Hf4BN (Cmmm)

This crystal was built from Hf4CN (Cmmm; itself made from Hf2N by substitution) by replacing C by B.

The geometry is from r2SCAN (our DFT code, 500 eV cutoff) under symmetry constraints. Values from PBEsol (our DFT code) follow a separate relaxation.

Computing times, on virtual CPUs of a shared Intel Xeon server
Method | k-points | One run
r2SCAN (our DFT code) | 7×7×12 | 2 min on 1 CPU
PBEsol (our DFT code) | 7×7×12 | 86 s on 1 CPU
mBEEF (VASP) | 7×7×12 | not given
rSCAN (VASP) | 7×7×12 | not given
HSE06 (our DFT code) | 6×6×10 | 95 s on 6 CPUs
HISS+SOC (our DFT code) | 6×6×10 | 5.1 min on 16 CPUs
One run is the wall time to compute the 6-atom cell from scratch, at fixed geometry with those k-points, plus any analysis of its bands, orbitals and charges, which differs between methods.

The plasma energy is the unscreened one, from the bands' slopes on the Fermi surface, which was sampled on a fine grid of its own, and not on the k-mesh. It is not the plasmon's energy, which is shifted by transitions between bands. Among metals that have been measured, Drude fits to optical data mostly come within 10% of such values for simple and noble metals. They are up to about 40% lower for transition metals and their compounds, and lower still for strongly correlated ones. The mean over directions is a root mean square. Spin-orbit coupling can matter with Hf: in tests on metals with 5d elements, it lowered the plasma energy by 5% typically and 17% at most. The resistivity is only the part that phonons cause in a perfect, ordered crystal, by the Boltzmann equation with harmonic phonons and no thermal expansion. In tests, half of 74 compounds measured 1.1 to 2 times r2SCAN's value, or 1.2 to 2.1 times PBEsol's, in part from their defects. A quarter measured more, carbides often several times as much, and a few about a third less than was computed. Spin-orbit coupling is left out, and can matter with Hf: in tests with Ta, W, Re, Ir and Pt, leaving it out put the resistivity 4 to 36% low. The mean over directions is the inverse of the mean conductivity, and is near a polycrystal's value.

Formation energy (eV/atom): r2SCAN gives −0.850, PBEsol gives −0.816
Volume per atom (Å³): r2SCAN gives 16.54, PBEsol gives 16.22
Resistivity from phonons at 300 K (mean over directions), in μΩ cm: r2SCAN gives 38.3, PBEsol gives 38.5
Drude plasma energy (mean over directions), in eV: r2SCAN gives 3.75, PBEsol gives 3.66

It has no band gap in r2SCAN, and the states at the Fermi level are mainly Hf d. It has none in HSE06 or HISS+SOC either.

At 0 K, r2SCAN finds no imaginary vibration in a supercell of 96 atoms, though the machine-learned potential SevenNet-0 finds it unstable, with imaginary vibration at the zone centre (down to 31i cm⁻¹).

The crystal is orthorhombic (Cmmm). Its primitive cell in POSCAR format:
Hf4BN
1.0
3.8022 -3.8427 0
3.8022 3.8427 0
0 0 3.3951
B N Hf
1 1 4
Direct
0 0 0
0.5 0.5 0.5
0.6994 0.3006 0
0.3006 0.6994 0
0.792 0.792 0.5
0.208 0.208 0.5